Relaxed structures from a DFT study of Ge on P's site in BP (F-43m)

They can include metastable forms, forms that only their symmetry keeps from distorting, and reference structures, such as a clean host or a free molecule. Many lattices were held, and may come from another functional.

A supercell with the defect (32 B, 1 Ge and 31 P atoms, charge -1), relaxed in r2SCAN:
64
Lattice="0 9.0641 0 -9.0641 0 0 0 0 9.0641" pbc="T T T"
B -4.536 0.003 0.001
B -2.26 2.265 0.001
B -9.061 4.528 0.001
B -4.523 4.541 0.005
B -6.799 6.804 0.001
B -2.272 6.792 0.005
Ge -7.933 1.132 1.134
P -3.4 1.132 1.134
P -5.661 3.403 1.119
P -1.14 3.403 1.149
P -7.932 5.664 1.134
P -3.4 5.664 1.134
P -5.661 7.925 1.149
P -1.14 7.925 1.119
B -2.26 0.003 2.263
B -4.536 2.265 2.263
B -0.048 2.316 2.314
B -6.799 4.528 2.263
B -2.272 4.541 2.259
B -9.061 6.804 2.263
B -4.523 6.792 2.259
B -6.748 9.016 2.314
P -5.661 1.117 3.406
P -1.14 1.147 3.406
P -7.947 3.403 3.406
P -3.402 3.396 3.398
P -5.668 5.662 3.398
P -1.132 5.665 3.398
P -7.917 7.925 3.406
P -3.399 7.932 3.398
B -9.061 0.003 4.526
B -4.523 0.007 4.538
B -6.799 2.265 4.526
B -2.272 2.261 4.538
B -9.057 4.541 4.538
B -4.532 4.532 4.529
B -6.803 6.792 4.538
B -2.263 6.801 4.529
P -7.932 1.132 5.666
P -3.4 1.132 5.666
P -5.668 3.396 5.665
P -1.132 3.396 5.668
P -7.932 5.664 5.666
P -3.4 5.664 5.666
P -5.668 7.932 5.668
P -1.132 7.932 5.665
B -6.799 0.003 6.802
B -2.272 0.007 6.789
B -9.061 2.265 6.802
B -4.523 2.261 6.789
B -6.803 4.541 6.789
B -2.263 4.532 6.798
B -9.057 6.792 6.789
B -4.532 6.801 6.798
P -5.661 1.147 7.927
P -1.14 1.117 7.927
P -7.917 3.403 7.927
P -3.399 3.396 7.934
P -5.668 5.666 7.934
P -1.132 5.662 7.934
P -7.947 7.925 7.927
P -3.402 7.932 7.934
B -6.748 2.316 9.014
B -0.048 9.016 9.014

A supercell with the defect (108 B, 1 Ge and 107 P atoms, charge -1), relaxed in r2SCAN:
216
Lattice="0 13.5962 0 -13.5962 0 0 0 0 13.5962" pbc="T T T"
B -9.069 0.002 0.002
B -4.532 0 0
B -6.798 2.266 0
B -2.261 2.264 0.002
B -13.594 4.527 0.002
B -9.053 4.543 0.005
B -4.532 4.533 0
B -11.33 6.798 0
B -6.795 6.801 0.001
B -2.266 6.798 0
B -9.064 9.064 0
B -4.535 9.061 0.001
B 0 9.065 0
B -11.332 11.336 0.002
B -6.798 11.33 0
B -2.277 11.319 0.005
Ge -12.464 1.132 1.134
P -7.934 1.133 1.133
P -3.397 1.133 1.133
P -10.191 3.406 1.119
P -5.665 3.398 1.133
P -1.141 3.406 1.149
P -12.464 5.662 1.133
P -7.926 5.671 1.132
P -3.405 5.671 1.135
P -10.198 7.931 1.133
P -5.665 7.931 1.133
P -1.133 7.931 1.133
P -12.463 10.2 1.133
P -7.925 10.191 1.135
P -3.405 10.191 1.131
P -10.19 12.456 1.149
P -5.665 12.463 1.133
P -1.14 12.456 1.118
B -6.798 0 2.266
B -2.26 0.003 2.263
B -9.069 2.264 2.264
B -4.532 2.266 2.266
B -0.051 2.318 2.317
B -11.332 4.527 2.264
B -6.798 4.533 2.266
B -2.277 4.544 2.261
B -9.064 6.798 2.266
B -4.535 6.802 2.265
B 0 6.798 2.266
B -11.33 9.065 2.266
B -6.794 9.061 2.265
B -2.266 9.065 2.266
B -13.594 11.336 2.263
B -9.053 11.319 2.261
B -4.531 11.33 2.266
B -11.278 13.545 2.317
P -10.19 1.118 3.407
P -5.665 1.133 3.399
P -1.14 1.148 3.406
P -12.479 3.406 3.407
P -7.935 3.396 3.397
P -3.4 3.4 3.4
P -10.2 5.661 3.397
P -5.666 5.665 3.399
P -1.134 5.666 3.4
P -12.463 7.931 3.399
P -7.931 7.93 3.399
P -3.399 7.932 3.399
P -10.196 10.196 3.4
P -5.665 10.197 3.399
P -1.13 10.201 3.396
P -12.448 12.456 3.406
P -7.93 12.462 3.4
P -3.395 12.466 3.396
B -13.594 0.003 4.526
B -9.053 0.005 4.543
B -4.531 0 4.532
B -11.332 2.264 4.527
B -6.798 2.266 4.532
B -2.277 2.262 4.543
B -13.591 4.544 4.543
B -9.065 4.531 4.531
B -4.533 4.533 4.532
B -11.33 6.798 4.532
B -6.798 6.798 4.532
B -2.266 6.799 4.532
B -9.064 9.063 4.532
B -4.531 9.065 4.532
B 0 9.065 4.532
B -11.335 11.319 4.543
B -6.797 11.33 4.532
B -2.264 11.332 4.53
P -12.463 1.133 5.663
P -7.925 1.131 5.671
P -3.405 1.135 5.671
P -10.2 3.396 5.662
P -5.666 3.399 5.665
P -1.134 3.4 5.666
P -12.465 5.671 5.671
P -7.932 5.664 5.664
P -3.399 5.665 5.665
P -10.197 7.93 5.665
P -5.665 7.931 5.665
P -1.133 7.932 5.665
P -12.461 10.191 5.671
P -7.931 10.197 5.665
P -3.398 10.198 5.664
P -10.196 12.462 5.666
P -5.665 12.463 5.665
P -1.13 12.466 5.661
B -11.33 0 6.798
B -6.794 0.001 6.801
B -2.266 0 6.797
B -9.064 2.266 6.798
B -4.535 2.265 6.801
B 0 2.266 6.798
B -11.33 4.533 6.798
B -6.799 4.532 6.798
B -2.266 4.533 6.799
B -9.064 6.798 6.798
B -4.532 6.798 6.798
B 0.001 6.802 6.801
B -11.331 9.061 6.801
B -6.798 9.064 6.798
B -2.266 9.065 6.797
B -9.064 11.33 6.799
B -4.531 11.33 6.797
B 0 11.33 6.797
P -10.198 1.133 7.931
P -5.665 1.133 7.931
P -1.133 1.133 7.931
P -12.463 3.398 7.931
P -7.931 3.399 7.931
P -3.399 3.399 7.932
P -10.197 5.665 7.931
P -5.665 5.665 7.931
P -1.133 5.665 7.932
P -12.463 7.931 7.931
P -7.932 7.931 7.931
P -3.399 7.931 7.931
P -10.197 10.197 7.932
P -5.665 10.197 7.931
P -1.133 10.197 7.931
P -12.463 12.463 7.931
P -7.931 12.463 7.932
P -3.399 12.463 7.931
B -9.064 0 9.064
B -4.535 0.001 9.06
B 0 0 9.064
B -11.33 2.266 9.064
B -6.795 2.265 9.061
B -2.266 2.266 9.064
B -9.064 4.532 9.063
B -4.531 4.532 9.065
B 0 4.533 9.064
B -11.331 6.801 9.061
B -6.798 6.798 9.064
B -2.266 6.798 9.064
B -9.064 9.065 9.065
B -4.532 9.064 9.064
B 0.001 9.061 9.06
B -11.33 11.33 9.064
B -6.798 11.33 9.064
B -2.266 11.33 9.063
P -12.464 1.133 10.2
P -7.926 1.134 10.192
P -3.405 1.131 10.191
P -10.197 3.399 10.197
P -5.665 3.399 10.197
P -1.131 3.396 10.201
P -12.462 5.671 10.192
P -7.932 5.664 10.198
P -3.398 5.664 10.198
P -10.197 7.931 10.197
P -5.665 7.931 10.198
P -1.133 7.93 10.197
P -12.465 10.191 10.191
P -7.932 10.198 10.198
P -3.399 10.197 10.197
P -10.2 12.466 10.201
P -5.666 12.463 10.197
P -1.134 12.462 10.196
B -11.332 0.002 11.335
B -6.798 0 11.33
B -2.277 0.005 11.319
B -13.594 2.264 11.335
B -9.053 2.261 11.319
B -4.532 2.266 11.33
B -11.335 4.543 11.319
B -6.797 4.532 11.33
B -2.265 4.531 11.331
B -9.064 6.799 11.33
B -4.531 6.798 11.33
B 0 6.798 11.33
B -11.33 9.064 11.33
B -6.799 9.065 11.33
B -2.266 9.063 11.33
B -13.591 11.319 11.319
B -9.065 11.331 11.331
B -4.533 11.33 11.33
P -10.191 1.147 12.457
P -5.665 1.133 12.464
P -1.141 1.118 12.456
P -12.449 3.406 12.457
P -7.931 3.399 12.463
P -3.396 3.396 12.466
P -10.197 5.665 12.463
P -5.665 5.665 12.463
P -1.131 5.661 12.466
P -12.463 7.931 12.464
P -7.931 7.931 12.463
P -3.399 7.93 12.463
P -10.2 10.2 12.466
P -5.666 10.197 12.463
P -1.134 10.196 12.462
P -12.479 12.456 12.456
P -7.935 12.466 12.466
P -3.4 12.462 12.462
B -11.279 2.317 13.545
B -0.051 13.545 13.544

A supercell with the defect (32 B, 1 Ge and 31 P atoms, charge -1), relaxed in HSE06 with r2SCAN's correction to the forces for the k-mesh:
64
Lattice="0 9.0329 0 -9.0329 0 0 0 0 9.0329" pbc="T T T"
B -4.52 0.003 0.001
B -2.252 2.258 0.001
B -9.029 4.513 0.001
B -4.507 4.526 0.004
B -6.775 6.781 0.001
B -2.264 6.769 0.004
Ge -7.905 1.128 1.13
P -3.389 1.128 1.131
P -5.641 3.392 1.116
P -1.136 3.392 1.145
P -7.905 5.644 1.131
P -3.389 5.644 1.131
P -5.641 7.897 1.145
P -1.136 7.897 1.116
B -2.252 0.003 2.255
B -4.52 2.258 2.255
B -0.048 2.309 2.306
B -6.775 4.513 2.255
B -2.264 4.525 2.251
B -9.03 6.781 2.255
B -4.508 6.769 2.251
B -6.724 8.985 2.306
P -5.641 1.113 3.394
P -1.136 1.142 3.394
P -7.919 3.392 3.394
P -3.39 3.384 3.387
P -5.649 5.643 3.387
P -1.129 5.646 3.387
P -7.891 7.897 3.394
P -3.387 7.904 3.387
B -9.03 0.003 4.51
B -4.508 0.007 4.523
B -6.775 2.258 4.51
B -2.264 2.254 4.523
B -9.026 4.525 4.523
B -4.517 4.516 4.513
B -6.779 6.769 4.523
B -2.255 6.778 4.514
P -7.905 1.128 5.647
P -3.389 1.127 5.647
P -5.649 3.384 5.645
P -1.129 3.384 5.648
P -7.906 5.644 5.647
P -3.389 5.644 5.647
P -5.649 7.904 5.648
P -1.129 7.904 5.646
B -6.775 0.003 6.778
B -2.264 0.007 6.766
B -9.029 2.258 6.778
B -4.507 2.254 6.766
B -6.779 4.525 6.766
B -2.255 4.516 6.775
B -9.026 6.769 6.766
B -4.517 6.778 6.775
P -5.641 1.142 7.899
P -1.136 1.113 7.9
P -7.891 3.392 7.899
P -3.387 3.384 7.907
P -5.649 5.646 7.907
P -1.129 5.643 7.907
P -7.919 7.897 7.899
P -3.39 7.904 7.907
B -6.723 2.309 8.982
B -0.048 8.985 8.982

A supercell with the defect (32 B, 1 Ge and 31 P atoms, charge -1), relaxed in PBEsol with r2SCAN's correction to the forces for the k-mesh:
64
Lattice="0 9.0421 0 -9.0421 0 0 0 0 9.0421" pbc="T T T"
B -4.525 0.003 0.001
B -2.254 2.26 0.001
B -9.039 4.518 0.001
B -4.512 4.53 0.004
B -6.782 6.788 0.001
B -2.267 6.775 0.004
Ge -7.913 1.129 1.131
P -3.392 1.129 1.132
P -5.647 3.395 1.117
P -1.138 3.395 1.146
P -3.392 5.65 1.132
P -7.913 5.65 1.132
P -5.647 7.905 1.146
P -1.137 7.905 1.118
B -2.254 0.003 2.257
B -4.525 2.26 2.257
B -0.05 2.313 2.31
B -6.782 4.518 2.257
B -2.267 4.53 2.254
B -9.039 6.788 2.257
B -4.512 6.775 2.254
B -6.729 8.992 2.31
P -5.647 1.115 3.398
P -1.137 1.143 3.398
P -7.928 3.396 3.398
P -3.394 3.387 3.39
P -5.655 5.649 3.39
P -1.13 5.651 3.39
P -7.899 7.905 3.398
P -3.391 7.912 3.39
B -9.039 0.003 4.515
B -4.512 0.007 4.528
B -6.782 2.26 4.515
B -2.267 2.256 4.528
B -9.035 4.53 4.528
B -4.521 4.521 4.518
B -6.786 6.775 4.528
B -2.258 6.784 4.518
P -7.913 1.129 5.653
P -3.392 1.129 5.653
P -5.655 3.387 5.651
P -1.13 3.387 5.654
P -7.913 5.65 5.653
P -3.392 5.65 5.653
P -5.655 7.912 5.654
P -1.13 7.912 5.651
B -6.782 0.003 6.785
B -2.267 0.007 6.772
B -9.039 2.26 6.785
B -4.512 2.256 6.772
B -6.786 4.53 6.773
B -2.258 4.521 6.782
B -9.035 6.775 6.772
B -4.521 6.784 6.782
P -5.647 1.143 7.907
P -1.138 1.115 7.907
P -7.899 3.395 7.907
P -3.391 3.387 7.915
P -1.13 5.649 7.915
P -5.655 5.651 7.915
P -7.927 7.905 7.907
P -3.394 7.912 7.915
B -6.729 2.313 8.989
B -0.05 8.992 8.989
